Relaxed structures: YAlO3

One point defect at a time was put into YAlO3: O vacancy (5-fold site); Y vacancy; Li interstitial. The perfect cell has 40 atoms. Its lattice was held, and the atoms relaxed.

A neutral Li interstitial in YAlO3 (Imma), 40-atom cell, spin-polarized, relaxed in r2SCAN (VASP):
{"group": "C2/m", "cell": {"a": 10.486, "b": 10.404, "c": 9.079, "beta": 125.28}, "sites": [["Al", "2c", 0, 0, 0.5], ["Al", "2d", 0, 0.5, 0.5], ["Al", "4f", 0.25, 0.25, 0.5], ["Al", "4g", 0, 0.2526, 0], ["Al", "4i", 0.2496, 0.5, 0.0034], ["Li", "2b", 0, 0.5, 0], ["O", "4i", 0.0807, 0, 0.7482], ["O", "4i", 0.0867, 0.5, 0.7505], ["O", "8j", 0.0831, 0.2504, 0.2508], ["O", "8j", 0.1399, 0.13, 0.5393], ["O", "8j", 0.1472, 0.1262, 0.0422], ["O", "8j", 0.1493, 0.3774, 0.543], ["O", "8j", 0.1507, 0.3763, 0.0546], ["Y", "4i", 0.126, 0, 0.2397], ["Y", "4i", 0.1522, 0.5, 0.3082], ["Y", "8j", 0.1311, 0.2473, 0.7504]]}

A neutral Li interstitial in YAlO3 (Imma), 40-atom cell, spin-polarized, relaxed in PBEsol (VASP):
{"group": "C2/m", "cell": {"a": 10.475, "b": 10.386, "c": 9.073, "beta": 125.26}, "sites": [["Al", "2c", 0, 0, 0.5], ["Al", "2d", 0, 0.5, 0.5], ["Al", "4f", 0.25, 0.25, 0.5], ["Al", "4g", 0, 0.2528, 0], ["Al", "4i", 0.2497, 0.5, 0.004], ["Li", "2b", 0, 0.5, 0], ["O", "4i", 0.0791, 0, 0.7481], ["O", "4i", 0.085, 0.5, 0.7508], ["O", "8j", 0.0813, 0.2507, 0.2508], ["O", "8j", 0.1403, 0.1302, 0.5406], ["O", "8j", 0.1484, 0.1265, 0.044], ["O", "8j", 0.1507, 0.3778, 0.545], ["O", "8j", 0.152, 0.3768, 0.0585], ["Y", "4i", 0.1263, 0, 0.239], ["Y", "4i", 0.1532, 0.5, 0.3092], ["Y", "8j", 0.1318, 0.2473, 0.7501]]}
